Tetragonal FePd4Zn from first principles

FePd4Zn was modelled from FeIr4Zn (P4/mmm) by replacing Ir by Co, then replacing Co by Pd.

r2SCAN: meta-GGA DFT (VASP), gave the structure
PBEsol: plane-wave DFT (VASP), relaxed for itself
revTPSS: meta-GGA DFT (VASP), at the r2SCAN geometry

Computing times, on virtual CPUs of a shared Intel Xeon server
Method | k-points | One run
r2SCAN (VASP) | 9×9×3 | not given
PBEsol (VASP) | 9×9×3 | not given
revTPSS (VASP) | 9×9×3 | not given
PBEsol+DMFT (w2dynamics) | 16×16×4 | 17 min on 8 CPUs
One run is the wall time to compute the 12-atom cell from scratch, at fixed geometry with those k-points, plus any analysis of its bands, orbitals and charges, which differs between methods. DMFT's k-points and times are for primitive cells, which can have fewer atoms, and one run covers its bands and all the iterations of its loop.

r2SCAN tends to overstate a metal's moments. Optical values are for the mean permittivity over polarisations, from direct transitions, broadened by 0.1 eV or more, and lack excitons, local fields and phonons. They have a k-mesh of their own (12×12×4), which can leave them a few per cent off. Free electrons have Gaussian fillings of 0.2 eV here, and an assumed damping of 0.1 eV. In tests on known metals, the reflectance of orange or red light was typically 5 points off, but up to 30 in coloured ones such as copper and gold. In tests on known crystals, the index and extinction at 193 nm were typically 0.1 off, and at times 0.6. The density of states is a broadened average over interpolated bands, and can be 20% or more from the value at the Fermi level itself. Bulk FePd4Zn was computed with one antiparallel order, which can lower its symmetry. At its relaxed geometry under PBEsol, the parallel order ends about 55 meV per magnetic atom lower, so the moment, gap and stability given are not the ground state's.

{"space_group": "P4/mmm (No. 123)", "abc_angstrom": [2.852, 2.852, 10.546], "angles": [90, 90, 90], "sites": [["Fe", "1a", 0, 0, 0], ["Zn", "1d", 0.5, 0.5, 0.5], ["Pd", "2g", 0, 0, 0.3441], ["Pd", "2h", 0.5, 0.5, 0.1553]]}

Property | r2SCAN | PBEsol | revTPSS
Formation energy (eV/atom) | −0.294 | −0.235 | n/a
Volume per atom (Å³) | 14.29 | 13.85 | n/a
Reflectance at 589 nm (%) | 70.0 | 70.0 | n/a
Refractive index at 589 nm | 2.14 | 2.20 | n/a
Extinction coefficient at 193 nm | 1.63 | 1.63 | n/a
Density of states within 0.4 eV of E_F (states/eV per atom) | 0.54 | 0.75 | 0.64

It has no band gap in r2SCAN, and the states at the Fermi level are mainly Pd d and Fe d. The machine-learned potential SevenNet-0 has no result, as it relaxes the crystal to another structure. Dynamical mean-field theory (PBEsol+DMFT in w2dynamics; U = 6.6 eV and J = 0.82 eV on Fe d; U = 5.1 eV and J = 0.7 eV on Pd d) describes the paramagnet at 600 K. Such results depend on U and J. The paramagnet is a metal whose carriers scatter strongly off the large moments of Fe, so no mass enhancement is given. It has unscreened d moments of up to 2.9 μB.